Relaxed structures: ZnHfN2

In ZnHfN2, every Hf atom was replaced by Ti or Zr. Each began in the structure of ZnHfN2, and the atoms and the lattice relaxed within its symmetry.

ZnHfN2 (P3m1), relaxed in PBEsol (Quantum ESPRESSO):
{"group": "P3m1", "cell": {"a": 3.238, "c": 5.248}, "sites": [["Hf", "1b", "1/3", "2/3", 0.4486], ["N", "1a", 0, 0, 0.6351], ["N", "1c", "2/3", "1/3", 0.195], ["Zn", "1a", 0, 0, 0.001]]}

ZnHfN2 (P3m1), relaxed in B1WC (VASP):
{"group": "P3m1", "cell": {"a": 3.22, "c": 5.243}, "sites": [["Hf", "1b", "1/3", "2/3", 0.4489], ["N", "1a", 0, 0, 0.6339], ["N", "1c", "2/3", "1/3", 0.1964], ["Zn", "1a", 0, 0, 0.0006]]}

ZnTiN2 (P3m1), unstable to distortion according to a learned potential, relaxed in LDA (GPAW):
{"group": "P3m1", "cell": {"a": 3.025, "c": 5.107}, "sites": [["N", "1a", 0, 0, 0.6299], ["N", "1c", "2/3", "1/3", 0.201], ["Ti", "1b", "1/3", "2/3", 0.4489], ["Zn", "1a", 0, 0, 0.9998]]}

ZnTiN2 (P3m1), unstable to distortion according to a learned potential, relaxed in B1WC (VASP):
{"group": "P3m1", "cell": {"a": 3.04, "c": 5.174}, "sites": [["N", "1a", 0, 0, 0.6268], ["N", "1c", "2/3", "1/3", 0.2057], ["Ti", "1b", "1/3", "2/3", 0.449], ["Zn", "1a", 0, 0, 0.9983]]}

ZnZrN2 (P3m1), relaxed in LDA (GPAW):
{"group": "P3m1", "cell": {"a": 3.227, "c": 5.162}, "sites": [["N", "1a", 0, 0, 0.6366], ["N", "1c", "2/3", "1/3", 0.1897], ["Zn", "1a", 0, 0, 0.0041], ["Zr", "1b", "1/3", "2/3", 0.4492]]}

ZnZrN2 (P3m1), relaxed in B1WC (VASP):
{"group": "P3m1", "cell": {"a": 3.256, "c": 5.243}, "sites": [["N", "1a", 0, 0, 0.6347], ["N", "1c", "2/3", "1/3", 0.1931], ["Zn", "1a", 0, 0, 0.0025], ["Zr", "1b", "1/3", "2/3", 0.4494]]}

ZnTiN2 (P3m1), held on the lattice of ZnHfN2, relaxed in r2SCAN (VASP):
{"group": "P3m1", "cell": {"a": 3.239, "c": 5.28}, "sites": [["N", "1a", 0, 0, 0.6205], ["N", "1c", "2/3", "1/3", 0.2037], ["Ti", "1b", "1/3", "2/3", 0.4527], ["Zn", "1a", 0, 0, 0.0027]]}

ZnTiN2 (P3m1), held on the lattice of ZnHfN2, relaxed in PBEsol (Quantum ESPRESSO):
{"group": "P3m1", "cell": {"a": 3.238, "c": 5.248}, "sites": [["N", "1a", 0, 0, 0.6193], ["N", "1c", "2/3", "1/3", 0.2038], ["Ti", "1b", "1/3", "2/3", 0.453], ["Zn", "1a", 0, 0, 0.0036]]}

ZnTiN2 (P3m1), held on the lattice of ZnHfN2, relaxed in LDA (GPAW):
{"group": "P3m1", "cell": {"a": 3.203, "c": 5.179}, "sites": [["N", "1a", 0, 0, 0.6218], ["N", "1c", "2/3", "1/3", 0.201], ["Ti", "1b", "1/3", "2/3", 0.4526], ["Zn", "1a", 0, 0, 0.0043]]}

ZnTiN2 (P3m1), held on the lattice of ZnHfN2, relaxed in B1WC (VASP):
{"group": "P3m1", "cell": {"a": 3.22, "c": 5.243}, "sites": [["N", "1a", 0, 0, 0.6188], ["N", "1c", "2/3", "1/3", 0.2057], ["Ti", "1b", "1/3", "2/3", 0.4523], ["Zn", "1a", 0, 0, 0.0029]]}
